Relaxed structures: LiAsSe2

The crystal structure of LiAsSe2 was changed from C2/m to P-1, P4/mmm or Cc. The composition was held, and the atoms and the lattice relaxed within each structure's symmetry.

LiAsSe2 (P4/mmm), unstable to distortion according to a learned potential, relaxed in PBEsol (GPAW):
{"group": "P4/mmm", "cell": {"a": 3.821, "c": 5.258}, "sites": [["As", "1c", 0.5, 0.5, 0], ["Li", "1b", 0, 0, 0.5], ["Se", "1a", 0, 0, 0], ["Se", "1d", 0.5, 0.5, 0.5]]}
